Hexagonal CaFeGa9 from first principles

The starting structure is that of CaNiAl9 (P63/mmc), with Ni replaced by Fe, and Al replaced by Ga.

Method
VASP relaxed the atoms and the lattice in PBE, with PBE PAW potentials (Ca_pv, Fe_pv, Ga_d), a 520 eV cutoff, Gaussian smearing of 0.1 eV and 4×4×3 k-points along the computed cell's own vectors. The spins are collinear and spin–orbit coupling is left out, so no moment has an orbital part. An atom's moment is the part within a sphere round it, so the atoms' moments needn't add up to the cell's.

Computing times, on virtual CPUs of a shared server
Method | k-points | Work | Runs | Total CPU time
PBE (VASP) | 4×4×3 | 1 cell of 22 atoms, relaxed | 3 | 95 min
A total includes any relaxation, mostly from another method's geometry, and further runs for band edges, spin states, other properties or references, whose cells and meshes can differ.

The PBE formation energy is against the pure elements, each relaxed by the same method, and has no fitted corrections. In a test on known compounds, such values lay typically 0.05 eV per atom from measured enthalpies, and over 0.18 in one case of ten. It doesn't show whether the crystal is stable against other compounds.

Structure
The crystal is hexagonal (P63/mmc). Its 22-atom cell in JSON:
{"lattice_angstrom": [[7.5832, 0.0, 0.0], [-3.7916, 6.5673, 0.0], [0.0, 0.0, 8.0208]], "species": ["Ca", "Ca", "Fe", "Fe", "Ga", "Ga", "Ga", "Ga", "Ga", "Ga", "Ga", "Ga", "Ga", "Ga", "Ga", "Ga", "Ga", "Ga", "Ga", "Ga", "Ga", "Ga"], "fractional": [[0.0, 0.0, 0.75], [0.0, 0.0, 0.25], [0.6667, 0.3333, 0.25], [0.3333, 0.6667, 0.75], [0.9576, 0.4788, 0.75], [0.4788, 0.9576, 0.25], [0.4788, 0.5212, 0.25], [0.5212, 0.4788, 0.75], [0.5212, 0.0424, 0.75], [0.0424, 0.5212, 0.25], [0.4146, 0.2073, 0.0148], [0.2073, 0.4146, 0.5148], [0.2073, 0.7927, 0.5148], [0.7927, 0.2073, 0.0148], [0.7927, 0.5854, 0.0148], [0.5854, 0.7927, 0.9852], [0.2073, 0.4146, 0.9852], [0.5854, 0.7927, 0.5148], [0.2073, 0.7927, 0.9852], [0.7927, 0.2073, 0.4852], [0.4146, 0.2073, 0.4852], [0.7927, 0.5854, 0.4852]]}

Spin moments in μB, in the same order of atoms:
PBE: 0.00 0.00 0.00 0.00 0.00 0.00 0.00 0.00 0.00 0.00 0.00 0.00 0.00 0.00 0.00 0.00 0.00 0.00 0.00 0.00 0.00 0.00

Results
Property | Method and value
Net spin moment of the 22-atom cell | PBE gives 0.00 μB
Formation energy | PBE gives −0.193 eV/atom
Volume | PBE gives 18.16 Å³ per atom

In PBE the state given has no atom with a moment of 0.1 μB or more, and no gap or one of under 0.1 eV. Its spins started with sizes of 3 μB on Fe. The crystal was first relaxed from a start with parallel spins, and one other pattern of signs was then tried at that geometry. That ended with much the same moments as the first. An order that wasn't tried may lie lower. The relaxation kept the symmetry of the atoms and their starting spins. Any distortions of under 0.02 Å were then averaged out.